Tetragonal Nb4Ni4Si3Ge from first principles

Nb4Ni4Si3Ge was modelled from NbNiSi (P4/nmm) by replacing 25% of the Si by Ge in an ordered pattern.

How was it computed?
The DFT code relaxed the cell in r2SCAN, with the DFT code's soft PAW datasets, plane waves to 500 eV, Gaussian smearing of 0.1 eV. A copy was also relaxed with PBEsol and the machine-learned potential MACE-MPA-0.

Computing times, on virtual CPUs of a shared AMD EPYC server
Method | k-points | One run
r2SCAN | 6×6×6 | 75 s on 1 CPU
PBEsol | 6×6×6 | 47 s on 1 CPU
MACE-MPA-0 | n/a | under 1 s on 1 CPU
One run is the wall time to compute the 12-atom cell from scratch, at fixed geometry with those k-points, plus any analysis of its bands, orbitals and charges, which differs between methods.

The properties listed below are for a state with no moment on Ni. The density of states is a broadened average over interpolated bands, and can be 20% or more from the value at the Fermi level itself.

Where are the atoms?
The crystal is tetragonal (I4mm). Its primitive cell in fractional coordinates:
a, b, c = 5.046, 5.046, 7.366 Å; α, β, γ = 110.03°, 110.03°, 90°
Ge 0.1335 0.1335 0.7669
Si 0.637 0.637 0.774
Si 0.3638 0.8638 0.2276
Si 0.8638 0.3638 0.2276
Ni 0.9998 0.9998 0.0036
Ni 0.5039 0.5039 0.0036
Ni 0.9998 0.5039 0.0036
Ni 0.5039 0.9998 0.0036
Nb 0.9262 0.9262 0.3524
Nb 0.4308 0.4308 0.3616
Nb 0.5688 0.0688 0.6377
Nb 0.0688 0.5688 0.6377

What is known of its stability?
At 0 K, r2SCAN finds no imaginary vibration at the zone centre.

What does the calculation predict?
Property | r2SCAN | PBEsol | MACE-MPA-0
Formation energy (eV/atom) | −0.664 | −0.699 | −0.672
Volume per atom (Å³) | 13.67 | 13.50 | 13.96
Bulk modulus (GPa) | n/a | 215 | 201
Density of states within 0.4 eV of E_F (states/eV per atom) | 0.67 | 0.69 | n/a
Shear modulus (GPa) | n/a | 104 | 90

It has no band gap in r2SCAN, and the states at the Fermi level are mainly Ni d and Nb d.